Relaxed structures: CdZn5O6

One point defect at a time was put into CdZn5O6: O vacancy (site 1 of 4); O vacancy (site 2 of 4); Zn vacancy (site 1 of 3). The perfect cell has 24 atoms. Its lattice was held, and the atoms relaxed.

A neutral O vacancy (site 1 of 4) in CdZn5O6 (R3), 24-atom cell, relaxed in PBEsol (VASP):
23
Lattice="-5.7168 0 0 -2.8584 4.9509 0 2.8584 1.6503 -10.5969" pbc="T T T"
Zn -0.918 1.706 -10.568
Zn 1.84 3.303 -10.568
Zn -0.922 4.893 -10.568
O -0.755 1.716 -8.585
O -3.967 3.439 -8.585
O -0.995 4.747 -8.585
Cd -2.858 1.65 -8.008
Zn -2.858 4.951 -7.994
Zn 0 3.301 -7.626
O -2.858 4.951 -5.982
O -2.858 1.65 -5.801
Zn -0.896 1.695 -5.364
Zn -3.879 3.327 -5.364
Zn -0.942 4.879 -5.364
O -1 1.514 -3.388
O -3.669 3.328 -3.388
O -6.765 5.06 -3.388
Zn -2.858 1.65 -2.754
Cd -5.717 3.301 -2.64
Zn -2.858 4.951 -2.615
O -2.858 1.65 -0.741
O -2.858 4.951 -0.582
O -5.717 3.301 -0.456

A neutral O vacancy (site 2 of 4) in CdZn5O6 (R3), 24-atom cell, relaxed in PBEsol (VASP):
23
Lattice="-5.7168 0 0 -2.8584 4.9509 0 2.8584 1.6503 -10.5969" pbc="T T T"
Zn -3.832 3.329 -10.577
O -0.773 1.678 -8.675
O -1.016 4.822 -8.652
O -3.886 3.449 -8.598
Cd -2.827 1.652 -7.952
Zn -0.004 3.311 -7.904
Zn -2.845 4.985 -7.947
O 0.008 3.319 -5.886
O -2.854 5.008 -5.923
O -2.81 1.677 -5.732
Zn -3.789 3.36 -5.262
Zn -6.68 4.971 -5.25
Zn -0.912 1.661 -5.145
O -3.721 3.351 -3.274
O -6.712 5.032 -3.264
Cd -5.934 2.916 -2.806
Zn -2.805 1.664 -2.706
Zn -2.893 5.023 -2.625
O -2.836 1.665 -0.71
O -5.721 3.29 -0.616
O -2.862 4.974 -0.612
Zn -3.769 0.012 -0.076
Zn -3.823 3.283 -0.058

A neutral Zn vacancy (site 1 of 3) in CdZn5O6 (R3), 24-atom cell, spin-polarized, relaxed in PBEsol (VASP):
23
Lattice="-5.7168 0 0 -2.8584 4.9509 0 2.8584 1.6503 -10.5969" pbc="T T T"
O -0.841 1.544 -8.697
O -3.775 3.451 -8.697
O -1.101 4.907 -8.697
Cd -2.858 1.65 -8.024
Zn -2.858 4.951 -7.98
O -2.858 4.951 -5.992
O -2.858 1.65 -5.827
O 0 3.301 -5.352
Zn -0.953 1.606 -5.307
Zn -3.773 3.323 -5.307
Zn -0.991 4.973 -5.307
O -1.063 1.417 -3.308
O -3.554 3.322 -3.308
O -6.817 5.163 -3.308
Cd -5.717 3.301 -2.887
Zn -2.858 1.65 -2.644
Zn -2.858 4.951 -2.534
O -2.858 1.65 -0.672
O -5.717 3.301 -0.669
O -2.858 4.951 -0.566
Zn -3.759 0.003 -0.012
Zn -0.981 1.694 -0.012
Zn -3.835 3.254 -0.012
